Relaxed structures: GaAl2Sb3

The amount of Zn in GaAl2Sb3 was varied, by putting it in place of one Al atom (site 1 of 2) in cells of 54, 24 and 12 atoms. In each cell the atoms and the lattice relaxed.

GaAl2Sb3 (P3m1), relaxed in PBE (VASP):
{"group": "P3m1", "cell": {"a": 4.404, "c": 10.778}, "sites": [["Al", "1a", 0, 0, 0.9999], ["Al", "1c", "2/3", "1/3", 0.3339], ["Ga", "1b", "1/3", "2/3", 0.6665], ["Sb", "1a", 0, 0, 0.7497], ["Sb", "1b", "1/3", "2/3", 0.4168], ["Sb", "1c", "2/3", "1/3", 0.0833]]}

Zn substituting for Al (site 1 of 2) in GaAl2Sb3 (P3m1), 5.56% Zn, relaxed in PBE (VASP):
{"group": "R3m", "cell": {"a": 13.202, "c": 32.299}, "sites": [["Al", "3a", 0, 0, 0.0004], ["Al", "3a", 0, 0, 0.6666], ["Al", "9b", 0.1104, 0.5552, 0.1105], ["Al", "9b", 0.1106, 0.5553, 0.7777], ["Al", "9b", 0.1109, 0.2218, 0.7778], ["Al", "18c", 0.0007, 0.3357, 0.0004], ["Ga", "9b", 0.2193, 0.1096, 0.2218], ["Ga", "9b", 0.222, 0.444, 0.222], ["Ga", "9b", 0.2221, 0.4441, 0.5558], ["Sb", "3a", 0, 0, 0.2516], ["Sb", "3a", 0, 0, 0.583], ["Sb", "3a", 0, 0, 0.917], ["Sb", "9b", 0.1095, 0.2191, 0.3609], ["Sb", "9b", 0.1102, 0.5551, 0.6941], ["Sb", "9b", 0.1111, 0.5555, 0.3609], ["Sb", "9b", 0.2217, 0.1109, 0.4721], ["Sb", "9b", 0.2221, 0.1111, 0.806], ["Sb", "9b", 0.2221, 0.4443, 0.8053], ["Sb", "18c", 0.001, 0.3341, 0.9167], ["Zn", "3a", 0, 0, 0.3335]]}

Zn substituting for Al (site 1 of 2) in GaAl2Sb3 (P3m1), 12.5% Zn, relaxed in PBE (VASP):
{"group": "P3m1", "cell": {"a": 8.778, "c": 10.798}, "sites": [["Al", "1b", "1/3", "2/3", 0.3319], ["Al", "3d", 0.3348, 0.1674, 0.3318], ["Al", "3d", 0.5016, 0.0032, 0.0013], ["Ga", "1c", "2/3", "1/3", 0.6676], ["Ga", "3d", 0.1651, 0.3302, 0.6649], ["Sb", "1a", 0, 0, 0.7546], ["Sb", "1b", "1/3", "2/3", 0.0822], ["Sb", "1c", "2/3", "1/3", 0.4193], ["Sb", "3d", 0.0011, 0.5006, 0.7512], ["Sb", "3d", 0.1667, 0.3334, 0.4162], ["Sb", "3d", 0.3288, 0.1644, 0.0833], ["Zn", "1a", 0, 0, 0.9986]]}

Zn substituting for Al (site 1 of 2) in GaAl2Sb3 (P3m1), 25% Zn, relaxed in PBE (VASP):
12
Lattice="2.1979 -3.8068 0 -4.3957 0 0 0 0 -21.4302" pbc="T T T"
Sb 0 0 -18.726
Ga -2.198 -1.269 -17.831
Sb -2.198 -1.269 -15.139
Al 0 -2.538 -14.229
Sb 0 -2.538 -11.549
Zn 0 0 -10.764
Sb 0 0 -8.087
Ga -2.198 -1.269 -7.202
Sb -2.198 -1.269 -4.485
Al 0 -2.538 -3.606
Sb 0 -2.538 -0.891
Al 0 0 0.001

Zn substituting for Al (site 1 of 2) in GaAl2Sb3 (P3m1), 25% Zn, relaxed in PBEsol (GPAW):
12
Lattice="2.1652 -3.7503 0 -4.3305 0 0 0 0 -21.08" pbc="T T T"
Al 0 0 -21.075
Sb 0 0 -18.407
Ga -2.165 -1.25 -17.528
Sb -2.165 -1.25 -14.881
Al 0 -2.5 -13.978
Sb 0 -2.5 -11.33
Zn 0 0 -10.596
Sb 0 0 -7.974
Ga -2.165 -1.25 -7.103
Sb -2.165 -1.25 -4.434
Al 0 -2.5 -3.561
Sb 0 -2.5 -0.883
